Relaxed structures: TiNbCAs

One point defect at a time was put into TiNbCAs: C-on-Ti antisite; C-on-As antisite; Nb-on-As antisite. The perfect cell has 32 atoms. Its lattice was held, and the atoms relaxed.

TiNbCAs (P-3m1), relaxed in r2SCAN+rVV10:
{"group": "P-3m1", "cell": {"a": 3.274, "c": 11.842}, "sites": [["As", "2d", "1/3", "2/3", 0.7541], ["C", "1a", 0, 0, 0], ["C", "1b", 0, 0, 0.5], ["Nb", "2d", "1/3", "2/3", 0.4026], ["Ti", "2d", "1/3", "2/3", 0.0941]]}

A neutral C-on-Ti antisite in TiNbCAs (P-3m1), 32-atom cell, relaxed in r2SCAN:
{"group": "P3m1", "cell": {"a": 6.562, "c": 11.863}, "sites": [["As", "1a", 0, 0, 0.7538], ["As", "1b", "1/3", "2/3", 0.2471], ["As", "3d", 0.0035, 0.5017, 0.7565], ["As", "3d", 0.3294, 0.1647, 0.2471], ["C", "1a", 0, 0, 0.0177], ["C", "1c", "2/3", "1/3", 0.0013], ["C", "1c", "2/3", "1/3", 0.5015], ["C", "3d", 0.1391, 0.2781, 0.0157], ["C", "3d", 0.1669, 0.3338, 0.5004], ["Nb", "1a", 0, 0, 0.4021], ["Nb", "1b", "1/3", "2/3", 0.5982], ["Nb", "3d", 0.3333, 0.1666, 0.5988], ["Nb", "3d", 0.5016, 0.0031, 0.4037], ["Ti", "1b", "1/3", "2/3", 0.9057], ["Ti", "3d", 0.002, 0.501, 0.0962], ["Ti", "3d", 0.3345, 0.1672, 0.9058]]}

A neutral C-on-Ti antisite in TiNbCAs (P-3m1), 32-atom cell, relaxed in PBEsol:
{"group": "P3m1", "cell": {"a": 6.482, "c": 11.859}, "sites": [["As", "1b", "1/3", "2/3", 0.7546], ["As", "1c", "2/3", "1/3", 0.2466], ["As", "3d", 0.1697, 0.3395, 0.2454], ["As", "3d", 0.3375, 0.1688, 0.757], ["C", "1a", 0, 0, 0.0014], ["C", "1a", 0, 0, 0.5012], ["C", "1b", "1/3", "2/3", 0.0169], ["C", "3d", 0.053, 0.5265, 0.0163], ["C", "3d", 0.5003, 0.0006, 0.5003], ["Nb", "1b", "1/3", "2/3", 0.4026], ["Nb", "1c", "2/3", "1/3", 0.598], ["Nb", "3d", 0.1666, 0.3333, 0.5988], ["Nb", "3d", 0.3308, 0.1654, 0.4035], ["Ti", "1c", "2/3", "1/3", 0.9084], ["Ti", "3d", 0.1659, 0.3318, 0.9065], ["Ti", "3d", 0.3344, 0.1672, 0.0956]]}

A neutral C-on-Ti antisite in TiNbCAs (P-3m1), 32-atom cell, relaxed in r2SCAN+rVV10:
{"group": "P3m1", "cell": {"a": 6.547, "c": 11.842}, "sites": [["As", "1a", 0, 0, 0.754], ["As", "1b", "1/3", "2/3", 0.247], ["As", "3d", 0.0036, 0.5018, 0.7566], ["As", "3d", 0.3287, 0.1644, 0.2467], ["C", "1a", 0, 0, 0.018], ["C", "1c", "2/3", "1/3", 0.0013], ["C", "1c", "2/3", "1/3", 0.5014], ["C", "3d", 0.1393, 0.2786, 0.0159], ["C", "3d", 0.1669, 0.3338, 0.5003], ["Nb", "1a", 0, 0, 0.4019], ["Nb", "1b", "1/3", "2/3", 0.5983], ["Nb", "3d", 0.3333, 0.1667, 0.599], ["Nb", "3d", 0.5015, 0.0031, 0.4034], ["Ti", "1b", "1/3", "2/3", 0.9062], ["Ti", "3d", 0.0019, 0.5009, 0.0963], ["Ti", "3d", 0.3346, 0.1673, 0.9057]]}

A neutral C-on-As antisite in TiNbCAs (P-3m1), 32-atom cell, relaxed in r2SCAN:
{"group": "P3m1", "cell": {"a": 6.562, "c": 11.863}, "sites": [["As", "1b", "1/3", "2/3", 0.2467], ["As", "3d", 0.0026, 0.5013, 0.7554], ["As", "3d", 0.3342, 0.1671, 0.247], ["C", "1a", 0, 0, 0.7376], ["C", "1c", "2/3", "1/3", 0.5084], ["C", "1c", "2/3", "1/3", 0.9928], ["C", "3d", 0.1658, 0.3316, 0.504], ["C", "3d", 0.1659, 0.3318, 0.9961], ["Nb", "1a", 0, 0, 0.4047], ["Nb", "1b", "1/3", "2/3", 0.5997], ["Nb", "3d", 0.3136, 0.1568, 0.6081], ["Nb", "3d", 0.5008, 0.0017, 0.4078], ["Ti", "1a", 0, 0, 0.0919], ["Ti", "1b", "1/3", "2/3", 0.9043], ["Ti", "3d", 0.3165, 0.1582, 0.896], ["Ti", "3d", 0.5021, 0.0043, 0.0903]]}

A neutral C-on-As antisite in TiNbCAs (P-3m1), 32-atom cell, relaxed in PBEsol:
{"group": "P3m1", "cell": {"a": 6.482, "c": 11.859}, "sites": [["As", "1b", "1/3", "2/3", 0.2464], ["As", "3d", 0.0029, 0.5014, 0.7557], ["As", "3d", 0.3343, 0.1672, 0.2465], ["C", "1a", 0, 0, 0.74], ["C", "1c", "2/3", "1/3", 0.5094], ["C", "1c", "2/3", "1/3", 0.9917], ["C", "3d", 0.1657, 0.3315, 0.5041], ["C", "3d", 0.166, 0.3319, 0.996], ["Nb", "1a", 0, 0, 0.405], ["Nb", "1b", "1/3", "2/3", 0.5997], ["Nb", "3d", 0.3155, 0.1577, 0.6081], ["Nb", "3d", 0.5011, 0.0023, 0.4079], ["Ti", "1a", 0, 0, 0.0913], ["Ti", "1b", "1/3", "2/3", 0.9048], ["Ti", "3d", 0.316, 0.158, 0.8962], ["Ti", "3d", 0.5022, 0.0043, 0.0894]]}

A neutral C-on-As antisite in TiNbCAs (P-3m1), 32-atom cell, relaxed in r2SCAN+rVV10:
{"group": "P3m1", "cell": {"a": 6.547, "c": 11.842}, "sites": [["As", "1b", "1/3", "2/3", 0.2465], ["As", "3d", 0.0027, 0.5013, 0.7554], ["As", "3d", 0.3343, 0.1671, 0.2468], ["C", "1a", 0, 0, 0.7391], ["C", "1c", "2/3", "1/3", 0.5086], ["C", "1c", "2/3", "1/3", 0.9925], ["C", "3d", 0.1658, 0.3315, 0.5039], ["C", "3d", 0.1659, 0.3319, 0.9961], ["Nb", "1a", 0, 0, 0.4046], ["Nb", "1b", "1/3", "2/3", 0.5998], ["Nb", "3d", 0.3141, 0.157, 0.6083], ["Nb", "3d", 0.5009, 0.0017, 0.4076], ["Ti", "1a", 0, 0, 0.092], ["Ti", "1b", "1/3", "2/3", 0.9043], ["Ti", "3d", 0.3158, 0.1579, 0.8957], ["Ti", "3d", 0.5022, 0.0043, 0.0903]]}

A neutral Nb-on-As antisite in TiNbCAs (P-3m1), 32-atom cell, relaxed in r2SCAN:
32
Lattice="3.2811 -5.683 0 3.2811 5.683 0 0 0 11.8628" pbc="T T T"
C 3.257 -5.64 0.037
C 1.634 -2.814 0.013
C 3.293 0.043 0.037
C 1.634 2.812 0.079
Ti 3.268 -3.773 1.14
Ti 1.634 -0.925 1.121
Ti 3.282 1.91 1.14
Ti 4.916 -0.9 1.168
As 3.263 -1.874 2.902
As 1.634 0.963 2.9
As 4.916 0.982 2.911
As 3.287 3.809 2.902
Nb 3.275 -3.781 4.733
Nb 1.634 -0.906 4.744
Nb 4.916 -0.902 4.7
Nb 3.275 1.902 4.733
C 3.269 -5.66 5.894
C 1.634 -2.807 5.872
C 3.281 0.023 5.894
C 1.634 2.828 5.854
Nb 3.329 -1.864 6.976
Nb 4.916 0.979 7.049
Nb 3.221 3.819 6.976
Nb 1.634 0.95 7.059
As 3.321 -3.774 8.959
Nb 1.634 -1.721 9.009
As 4.916 -0.907 8.95
As 3.229 1.909 8.959
Ti 1.634 0.939 10.764
Ti 4.916 0.994 10.77
Ti 3.374 -1.865 10.878
Ti 3.176 3.818 10.878

A neutral Nb-on-As antisite in TiNbCAs (P-3m1), 32-atom cell, relaxed in PBEsol:
32
Lattice="3.241 -5.6136 0 3.241 5.6136 0 0 0 11.8592" pbc="T T T"
C 3.22 -5.573 0.036
C 1.614 -2.778 0.018
C 3.25 0.041 0.036
C 1.614 2.777 0.081
Ti 3.224 -3.727 1.133
Ti 1.614 -0.909 1.117
Ti 3.246 1.887 1.133
Ti 4.855 -0.896 1.155
As 3.223 -1.853 2.897
As 1.614 0.953 2.893
As 4.855 0.967 2.903
As 3.247 3.761 2.897
Nb 3.234 -3.735 4.729
Nb 1.614 -0.895 4.742
Nb 4.855 -0.894 4.7
Nb 3.236 1.879 4.729
C 3.228 -5.591 5.892
C 1.614 -2.773 5.871
C 3.242 0.023 5.892
C 1.614 2.796 5.852
Nb 3.287 -1.846 6.976
Nb 3.183 3.768 6.976
Nb 1.614 0.944 7.056
Nb 4.855 0.968 7.051
As 3.289 -3.727 8.961
Nb 1.614 -1.685 9.006
As 4.855 -0.896 8.953
As 3.181 1.886 8.961
Ti 1.614 0.933 10.775
Ti 4.855 0.982 10.774
Ti 3.323 -1.845 10.879
Ti 3.147 3.769 10.879

A neutral Nb-on-As antisite in TiNbCAs (P-3m1), 32-atom cell, relaxed in r2SCAN+rVV10:
32
Lattice="3.2737 -5.6702 0 3.2737 5.6702 0 0 0 11.8416" pbc="T T T"
C 3.25 -5.628 0.036
C 1.631 -2.807 0.013
C 3.285 0.042 0.036
C 1.631 2.804 0.079
Ti 3.261 -3.764 1.138
Ti 1.631 -0.923 1.119
Ti 3.275 1.906 1.138
Ti 4.904 -0.898 1.166
As 3.256 -1.87 2.895
As 1.631 0.961 2.892
As 4.904 0.98 2.903
As 3.28 3.8 2.895
Nb 3.268 -3.773 4.723
Nb 1.631 -0.904 4.733
Nb 4.904 -0.9 4.69
Nb 3.267 1.898 4.723
C 1.631 2.821 5.844
C 3.261 -5.646 5.884
C 1.631 -2.8 5.862
C 3.274 0.024 5.884
Nb 3.323 -1.86 6.966
Nb 4.904 0.979 7.041
Nb 3.213 3.81 6.966
Nb 1.631 0.945 7.051
As 3.315 -3.765 8.945
As 4.904 -0.906 8.936
As 3.22 1.906 8.945
Nb 1.631 -1.712 8.994
Ti 1.631 0.934 10.743
Ti 4.904 0.992 10.748
Ti 3.366 -1.862 10.857
Ti 3.169 3.809 10.857
